Relaxed structures: AgCu2PS4

In AgCu2PS4, one Cu atom in 8 was replaced by Mn, Pd or Pt. All runs used one cell of 32 atoms, in which the atoms and the lattice relaxed.

Mn substituting for Cu in AgCu2PS4 (Pmn21), 1 in 8, spin-polarized, relaxed in r2SCAN:
32
Lattice="0.0068 6.2982 -6.2807 0.0047 -6.2803 -6.2628 -7.6333 0.0076 -6.2647" pbc="T T T"
S -7.617 1.424 -13.654
S -7.623 -4.885 -13.641
S -5.464 -2.1 -13.428
S -3.795 0.879 -13.205
Cu -5.689 -4.23 -12.592
P -3.763 -1.152 -12.618
Ag -7.499 -0.877 -12.53
Cu -5.685 1.956 -12.515
S -3.808 4.963 -10.445
S -5.989 -4.234 -10.295
S -1.697 2.084 -10.258
S -3.85 -1.394 -10.192
S -5.934 2.111 -10.234
S -0.034 -0.872 -9.957
P -0.025 1.139 -9.454
Cu -1.897 4.224 -9.464
Ag -3.781 -5.257 -9.419
Cu -5.739 4.273 -9.438
Mn -5.771 -2.05 -9.255
Ag -3.811 0.948 -9.321
Cu -1.924 -2.002 -9.236
S -2.1 4.164 -7.203
S -2.086 -2.104 -6.969
S -5.524 -2.101 -6.887
S -3.782 0.864 -6.784
Cu -1.918 -4.31 -6.264
Cu -1.884 2.07 -6.263
P -3.774 -1.144 -6.232
Ag -0.118 5.405 -6.216
S -1.654 2.192 -3.973
S -0.074 -0.801 -3.749
P -0.006 1.217 -3.185

Mn substituting for Cu in AgCu2PS4 (Pmn21), 1 in 8, spin-polarized, relaxed in PBEsol:
32
Lattice="-0.0009 6.249 -6.1296 0.0061 -6.2697 -6.1506 -7.5229 -0.0061 -6.1369" pbc="T T T"
S -7.516 -4.898 -13.311
S -5.427 -2.138 -13.097
S -3.754 0.855 -12.868
Cu -5.599 -4.267 -12.304
P -3.729 -1.176 -12.319
Cu -5.627 1.986 -12.256
Ag -7.451 -0.945 -12.225
S -3.777 -1.38 -10.153
S -3.754 4.911 -10.196
S -5.834 -4.199 -10.053
S -5.84 2.125 -10.008
S -1.712 2.072 -10.002
S -0.019 -0.899 -9.787
Ag -3.75 -5.324 -9.198
Mn -5.673 -2.05 -9.208
Ag -3.802 0.899 -9.179
P -0.021 1.113 -9.234
Cu -5.662 4.249 -9.193
Cu -1.878 4.184 -9.19
Cu -1.883 -2.017 -9.139
S 0 1.326 -7.155
S -5.45 -2.113 -6.895
S -2.036 -2.124 -6.893
S -2.041 4.13 -6.945
S -3.738 0.854 -6.708
Cu -1.89 -4.268 -6.123
P -3.727 -1.16 -6.144
Cu -1.884 2.018 -6.112
Ag -0.007 5.358 -6.107
S -1.703 2.155 -3.865
S -0.038 -0.878 -3.63
P -0.019 1.185 -3.105

Mn substituting for Cu in AgCu2PS4 (Pmn21), 1 in 8, spin-polarized, relaxed in HISS:
32
Lattice="-0.0023 6.3305 -6.3377 -0.0024 -6.2958 -6.3028 -7.7022 0.0173 -6.323" pbc="T T T"
S -7.701 -4.895 -13.794
S -7.695 1.473 -13.823
S -5.513 -2.07 -13.534
S -3.842 0.853 -13.356
P -3.834 -1.136 -12.753
Cu -5.75 -4.234 -12.704
Ag -7.589 -0.846 -12.67
Cu -5.727 1.936 -12.614
S -3.852 5.006 -10.568
S -6.083 -4.24 -10.348
S -3.854 -1.418 -10.288
S -6.009 2.102 -10.294
S -1.694 2.092 -10.312
S -0.043 -0.802 -10.037
Ag -3.804 -5.254 -9.524
P -0.039 1.175 -9.532
Cu -5.803 4.32 -9.531
Cu -1.931 4.278 -9.536
Ag -3.839 0.92 -9.411
Mn -5.817 -2.005 -9.309
Cu -1.926 -1.969 -9.265
S -2.176 4.206 -7.251
S -2.148 -2.091 -6.976
S -5.549 -2.087 -6.893
S -3.828 0.818 -6.839
Cu -1.959 -4.35 -6.304
P -3.817 -1.149 -6.267
Cu -1.923 2.073 -6.315
Ag -0.165 5.432 -6.274
S -1.621 2.196 -3.982
S -0.073 -0.75 -3.792
P -0.001 1.231 -3.211

Mn substituting for Cu in AgCu2PS4 (Pmn21), 1 in 8, spin-polarized, relaxed in HSE06:
32
Lattice="-0.0029 6.3495 -6.3431 -0.0007 -6.3195 -6.313 -7.7073 0.0163 -6.3301" pbc="T T T"
S -7.704 -4.912 -13.798
S -7.701 1.47 -13.824
S -5.524 -2.086 -13.553
S -3.844 0.865 -13.368
P -3.832 -1.143 -12.753
Cu -5.752 -4.248 -12.717
Ag -7.576 -0.84 -12.678
Cu -5.735 1.948 -12.634
S -3.856 5.019 -10.57
S -6.075 -4.249 -10.366
S -3.867 -1.432 -10.296
S -6.003 2.111 -10.311
S -1.71 2.096 -10.328
S -0.043 -0.821 -10.057
Ag -3.81 -5.288 -9.532
P -0.039 1.173 -9.544
Cu -5.81 4.326 -9.543
Cu -1.93 4.282 -9.549
Ag -3.849 0.904 -9.417
Mn -5.827 -2.022 -9.319
Cu -1.929 -1.985 -9.28
S -2.163 4.214 -7.259
S -2.13 -2.1 -6.991
S -5.561 -2.099 -6.913
S -3.829 0.835 -6.852
Cu -1.956 -4.359 -6.315
P -3.816 -1.15 -6.281
Cu -1.922 2.083 -6.321
Ag -0.163 5.461 -6.287
S -1.636 2.206 -3.99
S -0.073 -0.765 -3.798
P -0.002 1.232 -3.215

Pd substituting for Cu in AgCu2PS4 (Pmn21), 1 in 8, spin-polarized, relaxed in r2SCAN:
32
Lattice="0.0233 6.2672 -6.2209 -0.013 -6.2971 -6.2511 -7.6061 -0.0366 -6.2298" pbc="T T T"
S -7.565 1.312 -13.548
S -5.46 -2.157 -13.292
S -3.779 0.813 -13.072
Cu -5.678 -4.333 -12.517
P -3.759 -1.208 -12.542
Cu -5.663 1.944 -12.423
S -3.759 -1.37 -10.498
S -3.754 4.905 -10.355
S -5.984 -4.279 -10.256
S -5.922 2.077 -10.15
S -1.679 2.07 -10.153
S -7.59 -0.882 -9.914
S -0.025 -0.913 -9.88
P 0.005 1.11 -9.39
Cu -1.829 4.241 -9.358
Ag -3.846 -5.311 -9.349
Cu -1.944 -2.054 -9.304
Ag -3.821 0.873 -9.294
Cu -5.674 4.228 -9.317
Pd -5.684 -2.094 -9.211
S -0.01 -4.888 -7.332
S -2.079 4.129 -7.081
S -2.149 -2.15 -7.019
S -5.543 -2.114 -6.866
S -3.767 0.817 -6.785
Cu -1.924 -4.312 -6.205
P -3.815 -1.187 -6.208
Ag 0.003 -0.953 -6.2
Cu -1.864 1.991 -6.226
Ag -0.084 5.411 -6.139
S -1.677 2.112 -3.945
P -0.002 1.18 -3.145

Pd substituting for Cu in AgCu2PS4 (Pmn21), 1 in 8, spin-polarized, relaxed in PBEsol:
32
Lattice="-0.0101 6.2404 -6.1757 0.0063 -6.2424 -6.1776 -7.49 0.0092 -6.179" pbc="T T T"
S -7.479 1.368 -13.403
S -5.41 -2.111 -13.165
S -3.742 0.879 -12.973
Cu -5.592 -4.248 -12.358
P -3.701 -1.144 -12.421
Ag -7.471 -0.89 -12.349
Cu -5.599 1.972 -12.29
S -3.697 -1.335 -10.366
S -3.724 4.924 -10.25
S -5.829 -4.151 -10.123
S -5.819 2.117 -10.055
S -1.715 2.08 -10.059
S -0.015 -0.892 -9.831
Ag -3.773 -5.273 -9.25
P -0.005 1.134 -9.304
Cu -1.835 4.216 -9.269
Pd -5.603 -1.986 -9.158
Cu -1.886 -2.004 -9.202
Ag -3.808 0.858 -9.209
Cu -5.624 4.242 -9.237
S -0.007 -4.875 -7.222
S -2.031 4.124 -7.024
S -2.065 -2.113 -6.95
S -5.457 -2.112 -6.844
S -3.731 0.861 -6.749
P -3.754 -1.153 -6.157
Cu -1.871 2.021 -6.159
Cu -1.883 -4.244 -6.13
Ag -0.044 5.374 -6.117
S -1.704 2.142 -3.908
S -0.011 -0.845 -3.711
P -0.034 1.159 -3.124

Pd substituting for Cu in AgCu2PS4 (Pmn21), 1 in 8, spin-polarized, relaxed in HISS:
32
Lattice="0.0327 6.2812 -6.2297 -0.0264 -6.3298 -6.2785 -7.6993 -0.0594 -6.2504" pbc="T T T"
S -7.717 -4.982 -13.644
S -7.656 1.299 -13.626
S -5.496 -2.17 -13.303
S -3.824 0.736 -13.117
Cu -5.752 -4.399 -12.586
P -3.813 -1.245 -12.576
Cu -5.719 1.904 -12.473
S -3.776 -1.381 -10.556
S -3.792 4.891 -10.415
S -6.109 -4.335 -10.284
S -6.034 2.041 -10.159
S -1.673 2.046 -10.153
S -0.014 -0.87 -9.907
Ag -3.91 -5.372 -9.411
P -0.006 1.116 -9.414
Cu -1.861 4.253 -9.355
Pd -5.795 -2.11 -9.252
Cu -1.927 -2.066 -9.338
Ag -3.867 0.878 -9.341
Cu -5.734 4.241 -9.335
S -2.135 4.144 -7.059
S -2.215 -2.16 -7.019
S -5.575 -2.103 -6.858
S -3.811 0.753 -6.805
Cu -1.965 -4.368 -6.232
P -3.854 -1.214 -6.225
Ag -0.01 -0.963 -6.245
Cu -1.893 1.949 -6.236
Ag -0.091 5.41 -6.158
S -1.662 2.086 -3.919
S -0.008 -0.803 -3.695
P 0.002 1.184 -3.149

Pd substituting for Cu in AgCu2PS4 (Pmn21), 1 in 8, spin-polarized, relaxed in HSE06:
32
Lattice="0.0406 6.2891 -6.2369 -0.0296 -6.3486 -6.2967 -7.6996 -0.0716 -6.2603" pbc="T T T"
S -7.712 -5.004 -13.662
S -7.649 1.275 -13.637
S -5.507 -2.19 -13.338
S -3.819 0.741 -13.143
Cu -5.747 -4.413 -12.61
P -3.811 -1.259 -12.599
Cu -5.715 1.914 -12.501
S -3.797 -1.413 -10.563
S -3.786 4.895 -10.425
S -6.105 -4.345 -10.311
S -6.015 2.035 -10.183
S -1.683 2.046 -10.175
S -7.685 -0.909 -9.953
S -0.015 -0.897 -9.932
Ag -3.923 -5.398 -9.428
Cu -1.939 -2.086 -9.362
Ag -3.864 0.844 -9.361
P -7.686 1.106 -9.413
P -0.004 1.105 -9.432
Cu -5.724 4.23 -9.352
Cu -1.849 4.252 -9.375
Pd -5.795 -2.162 -9.258
S -2.116 4.143 -7.073
S -2.199 -2.174 -7.04
S -5.594 -2.108 -6.89
S -3.804 0.766 -6.828
Cu -1.964 -4.381 -6.248
P -3.854 -1.217 -6.246
Ag -0.009 -0.962 -6.241
Cu -1.882 1.952 -6.246
Ag -0.098 5.437 -6.159
S -1.669 2.079 -3.93
